Relaxed structures: PbNb2O6

Biaxial strain was applied to PbNb2O6 in the (0001) plane. Positive strain is tensile. The atoms and the rest of the lattice relaxed, so that the only stress is the imposed one.

PbNb2O6 (R3), relaxed in PBEsol (VASP):
{"group": "R3", "cell": {"a": 10.469, "c": 11.49}, "sites": [["Nb", "9b", 0.0042, 0.3522, 0.1917], ["Nb", "9b", 0.0187, 0.6812, 0.4927], ["O", "9b", 0.002, 0.723, 0.6721], ["O", "9b", 0.0302, 0.515, 0.8091], ["O", "9b", 0.0563, 0.388, 0.3456], ["O", "9b", 0.0955, 0.9045, 0.484], ["O", "9b", 0.1816, 0.8182, 0.8753], ["O", "9b", 0.1904, 0.0952, 0.8667], ["Pb", "3a", 0, 0, 0.3519], ["Pb", "3a", 0, 0, 0.6771], ["Pb", "3a", 0, 0, 0.9995]]}

PbNb2O6 (R3), +0.5% biaxial strain in the (0001) plane, relaxed in PBEsol (VASP):
{"group": "R3", "cell": {"a": 10.521, "c": 11.483}, "sites": [["Nb", "9b", 0.0043, 0.3523, 0.1909], ["Nb", "9b", 0.0184, 0.6809, 0.4932], ["O", "9b", 0.0025, 0.722, 0.6722], ["O", "9b", 0.029, 0.5145, 0.8102], ["O", "9b", 0.0549, 0.3873, 0.3453], ["O", "9b", 0.0962, 0.9038, 0.484], ["O", "9b", 0.1806, 0.3615, 0.8744], ["O", "9b", 0.1902, 0.0952, 0.8655], ["Pb", "3a", 0, 0, 0.3542], ["Pb", "3a", 0, 0, 0.6805], ["Pb", "3a", 0, 0, 0.9979]]}

PbNb2O6 (R3), +1% biaxial strain in the (0001) plane, relaxed in PBEsol (VASP):
{"group": "R3", "cell": {"a": 10.573, "c": 11.48}, "sites": [["Nb", "9b", 0.0046, 0.3526, 0.1898], ["Nb", "9b", 0.0179, 0.6804, 0.4939], ["O", "9b", 0.0006, 0.2805, 0.6781], ["O", "9b", 0.0037, 0.7209, 0.6722], ["O", "9b", 0.028, 0.5142, 0.8116], ["O", "9b", 0.0975, 0.9025, 0.4832], ["O", "9b", 0.1792, 0.3595, 0.8733], ["O", "9b", 0.189, 0.0946, 0.8638], ["Pb", "3a", 0, 0, 0.357], ["Pb", "3a", 0, 0, 0.6879], ["Pb", "3a", 0, 0, 0.9971]]}

PbNb2O6 (R3), +1.5% biaxial strain in the (0001) plane, relaxed in PBEsol (VASP):
{"group": "R3", "cell": {"a": 10.626, "c": 11.485}, "sites": [["Nb", "9b", 0.005, 0.3527, 0.189], ["Nb", "9b", 0.0178, 0.6799, 0.4944], ["O", "9b", 0.0016, 0.2827, 0.6777], ["O", "9b", 0.0046, 0.7194, 0.6722], ["O", "9b", 0.0266, 0.5137, 0.813], ["O", "9b", 0.0984, 0.1968, 0.4831], ["O", "9b", 0.178, 0.3578, 0.8722], ["O", "9b", 0.1884, 0.0944, 0.8623], ["Pb", "3a", 0, 0, 0.3597], ["Pb", "3a", 0, 0, 0.6922], ["Pb", "3a", 0, 0, 0.9958]]}

PbNb2O6 (R3), +1.5% biaxial strain in the (0001) plane, other dimensions held, relaxed in PBEsol (VASP):
{"group": "R3", "cell": {"a": 10.626, "c": 11.489}, "sites": [["Nb", "9b", 0.0051, 0.3528, 0.189], ["Nb", "9b", 0.0179, 0.6798, 0.4944], ["O", "9b", 0.0015, 0.2828, 0.6777], ["O", "9b", 0.0045, 0.7192, 0.6723], ["O", "9b", 0.0265, 0.5137, 0.8131], ["O", "9b", 0.0983, 0.1967, 0.4834], ["O", "9b", 0.178, 0.3577, 0.8721], ["O", "9b", 0.1885, 0.0945, 0.8623], ["Pb", "3a", 0, 0, 0.3599], ["Pb", "3a", 0, 0, 0.6917], ["Pb", "3a", 0, 0, 0.9955]]}
